Relaxed structures: AuAgCu

In AuAgCu, every Au atom was replaced by Zn, Cd or Pt. Each began in the structure of AuAgCu, and the atoms and the lattice relaxed within its symmetry.

AuAgCu (I4mm), relaxed in r2SCAN (our DFT code):
{"group": "I4mm", "cell": {"a": 2.876, "c": 11.204}, "sites": [["Ag", "2a", 0, 0, 0.6576], ["Au", "2a", 0, 0, 0.3459], ["Cu", "2a", 0, 0, 0.9999]]}

AuAgCu (I4mm), relaxed in PBEsol (our DFT code):
{"group": "I4mm", "cell": {"a": 2.848, "c": 11.115}, "sites": [["Ag", "2a", 0, 0, 0.6581], ["Au", "2a", 0, 0, 0.345], ["Cu", "2a", 0, 0, 0.0003]]}

AuAgCu (I4mm), relaxed in SOGGA11 (VASP):
{"group": "I4mm", "cell": {"a": 2.89, "c": 11.521}, "sites": [["Ag", "2a", 0, 0, 0.6602], ["Au", "2a", 0, 0, 0.3452], ["Cu", "2a", 0, 0, 0.9979]]}

AuAgCu (I4mm), relaxed in r2SCAN+SOC (our DFT code):
{"group": "I4mm", "cell": {"a": 2.866, "c": 11.225}, "sites": [["Ag", "2a", 0, 0, 0.6579], ["Au", "2a", 0, 0, 0.3459], ["Cu", "2a", 0, 0, 0.9996]]}

AuAgCu (I4mm), relaxed in HSE06 (our DFT code):
{"group": "I4mm", "cell": {"a": 2.834, "c": 11.785}, "sites": [["Ag", "2a", 0, 0, 0.6592], ["Au", "2a", 0, 0, 0.3444], ["Cu", "2a", 0, 0, 0.9998]]}

AuAgCu (I4mm), relaxed in HISS+SOC (our DFT code):
{"group": "I4mm", "cell": {"a": 2.822, "c": 11.798}, "sites": [["Ag", "2a", 0, 0, 0.6598], ["Au", "2a", 0, 0, 0.3442], ["Cu", "2a", 0, 0, 0.9993]]}

AuAgCu (I4mm), relaxed in AM05 (SIESTA):
{"group": "I4mm", "cell": {"a": 2.887, "c": 10.887}, "sites": [["Ag", "2a", 0, 0, 0.6579], ["Au", "2a", 0, 0, 0.3451], ["Cu", "2a", 0, 0, 0.0004]]}

ZnAgCu (I4mm), relaxed in r2SCAN (our DFT code):
{"group": "I4mm", "cell": {"a": 2.9, "c": 10.065}, "sites": [["Ag", "2a", 0, 0, 0.6659], ["Cu", "2a", 0, 0, 0.9905], ["Zn", "2a", 0, 0, 0.347]]}

ZnAgCu (I4mm), relaxed in PBEsol (our DFT code):
{"group": "I4mm", "cell": {"a": 2.883, "c": 9.98}, "sites": [["Ag", "2a", 0, 0, 0.6661], ["Cu", "2a", 0, 0, 0.9912], ["Zn", "2a", 0, 0, 0.3461]]}

ZnAgCu (I4mm), relaxed in SOGGA11 (VASP) (doubtful: it relaxed to a cell whose proportions differ from the given one's by over 8%):
{"group": "I4mm", "cell": {"a": 2.897, "c": 11.012}, "sites": [["Ag", "2a", 0, 0, 0.6648], ["Cu", "2a", 0, 0, 0.9938], ["Zn", "2a", 0, 0, 0.3448]]}

ZnAgCu (I4mm), relaxed in r2SCAN+SOC (our DFT code):
{"group": "I4mm", "cell": {"a": 2.899, "c": 10.065}, "sites": [["Ag", "2a", 0, 0, 0.6659], ["Cu", "2a", 0, 0, 0.9905], ["Zn", "2a", 0, 0, 0.347]]}

ZnAgCu (I4mm), relaxed in HSE06 (our DFT code):
{"group": "I4mm", "cell": {"a": 2.868, "c": 10.712}, "sites": [["Ag", "2a", 0, 0, 0.6655], ["Cu", "2a", 0, 0, 0.9929], ["Zn", "2a", 0, 0, 0.3451]]}

ZnAgCu (I4mm), relaxed in HISS+SOC (our DFT code):
{"group": "I4mm", "cell": {"a": 2.864, "c": 10.674}, "sites": [["Ag", "2a", 0, 0, 0.6657], ["Cu", "2a", 0, 0, 0.9925], ["Zn", "2a", 0, 0, 0.3452]]}

CdAgCu (I4mm), relaxed in PBEsol (our DFT code):
{"group": "I4mm", "cell": {"a": 3.145, "c": 9.58}, "sites": [["Ag", "2a", 0, 0, 0.6552], ["Cd", "2a", 0, 0, 0.3438], ["Cu", "2a", 0, 0, 0.0044]]}

CdAgCu (I4mm), relaxed in SOGGA11 (VASP):
{"group": "I4mm", "cell": {"a": 3.262, "c": 9.941}, "sites": [["Ag", "2a", 0, 0, 0.6531], ["Cd", "2a", 0, 0, 0.3437], ["Cu", "2a", 0, 0, 0.0066]]}

CdAgCu (I4mm), relaxed in r2SCAN+SOC (our DFT code):
{"group": "I4mm", "cell": {"a": 3.17, "c": 9.676}, "sites": [["Ag", "2a", 0, 0, 0.6547], ["Cd", "2a", 0, 0, 0.3442], ["Cu", "2a", 0, 0, 0.0045]]}

CdAgCu (I4mm), relaxed in HSE06 (our DFT code):
{"group": "I4mm", "cell": {"a": 3.184, "c": 9.903}, "sites": [["Ag", "2a", 0, 0, 0.655], ["Cd", "2a", 0, 0, 0.3439], ["Cu", "2a", 0, 0, 0.0045]]}

CdAgCu (I4mm), relaxed in HISS+SOC (our DFT code):
{"group": "I4mm", "cell": {"a": 3.177, "c": 9.886}, "sites": [["Ag", "2a", 0, 0, 0.6554], ["Cd", "2a", 0, 0, 0.344], ["Cu", "2a", 0, 0, 0.004]]}

PtAgCu (I4mm), relaxed in PBEsol (our DFT code):
{"group": "I4mm", "cell": {"a": 2.781, "c": 11.084}, "sites": [["Ag", "2a", 0, 0, 0.6608], ["Cu", "2a", 0, 0, 0.9973], ["Pt", "2a", 0, 0, 0.3453]]}

PtAgCu (I4mm), relaxed in SOGGA11 (VASP):
{"group": "I4mm", "cell": {"a": 2.803, "c": 11.588}, "sites": [["Ag", "2a", 0, 0, 0.6638], ["Cu", "2a", 0, 0, 0.995], ["Pt", "2a", 0, 0, 0.3445]]}

PtAgCu (I4mm), relaxed in r2SCAN+SOC (our DFT code):
{"group": "I4mm", "cell": {"a": 2.797, "c": 11.199}, "sites": [["Ag", "2a", 0, 0, 0.6607], ["Cu", "2a", 0, 0, 0.9965], ["Pt", "2a", 0, 0, 0.3461]]}

PtAgCu (I4mm), relaxed in HSE06 (our DFT code):
{"group": "I4mm", "cell": {"a": 2.846, "c": 10.972}, "sites": [["Ag", "2a", 0, 0, 0.6616], ["Cu", "2a", 0, 0, 0.9959], ["Pt", "2a", 0, 0, 0.3459]]}

PtAgCu (I4mm), relaxed in HISS+SOC (our DFT code):
{"group": "I4mm", "cell": {"a": 2.833, "c": 11.009}, "sites": [["Ag", "2a", 0, 0, 0.662], ["Cu", "2a", 0, 0, 0.9957], ["Pt", "2a", 0, 0, 0.3457]]}

PtAgCu (I4mm), relaxed in AM05 (SIESTA):
{"group": "I4mm", "cell": {"a": 2.779, "c": 11.1}, "sites": [["Ag", "2a", 0, 0, 0.6613], ["Cu", "2a", 0, 0, 0.9968], ["Pt", "2a", 0, 0, 0.3453]]}

PtAgCu (I4mm), held on the lattice of AuAgCu, relaxed in r2SCAN (our DFT code):
{"group": "I4mm", "cell": {"a": 2.876, "c": 11.205}, "sites": [["Ag", "2a", 0, 0, 0.6612], ["Cu", "2a", 0, 0, 0.9947], ["Pt", "2a", 0, 0, 0.3475]]}

PtAgCu (I4mm), held on the lattice of AuAgCu, relaxed in PBEsol (our DFT code):
{"group": "I4mm", "cell": {"a": 2.848, "c": 11.115}, "sites": [["Ag", "2a", 0, 0, 0.6614], ["Cu", "2a", 0, 0, 0.9958], ["Pt", "2a", 0, 0, 0.3462]]}

PtAgCu (I4mm), held on the lattice of AuAgCu, relaxed in SOGGA11 (VASP):
{"group": "I4mm", "cell": {"a": 2.891, "c": 11.518}, "sites": [["Ag", "2a", 0, 0, 0.6648], ["Cu", "2a", 0, 0, 0.9926], ["Pt", "2a", 0, 0, 0.346]]}

PtAgCu (I4mm), held on the lattice of AuAgCu, relaxed in r2SCAN+SOC (our DFT code):
{"group": "I4mm", "cell": {"a": 2.866, "c": 11.225}, "sites": [["Ag", "2a", 0, 0, 0.6613], ["Cu", "2a", 0, 0, 0.9948], ["Pt", "2a", 0, 0, 0.3473]]}

PtAgCu (I4mm), held on the lattice of AuAgCu, relaxed in HSE06 (our DFT code):
{"group": "I4mm", "cell": {"a": 2.834, "c": 11.787}, "sites": [["Ag", "2a", 0, 0, 0.6647], ["Cu", "2a", 0, 0, 0.9932], ["Pt", "2a", 0, 0, 0.3455]]}

PtAgCu (I4mm), held on the lattice of AuAgCu, relaxed in HISS+SOC (our DFT code):
{"group": "I4mm", "cell": {"a": 2.822, "c": 11.8}, "sites": [["Ag", "2a", 0, 0, 0.6651], ["Cu", "2a", 0, 0, 0.993], ["Pt", "2a", 0, 0, 0.3453]]}
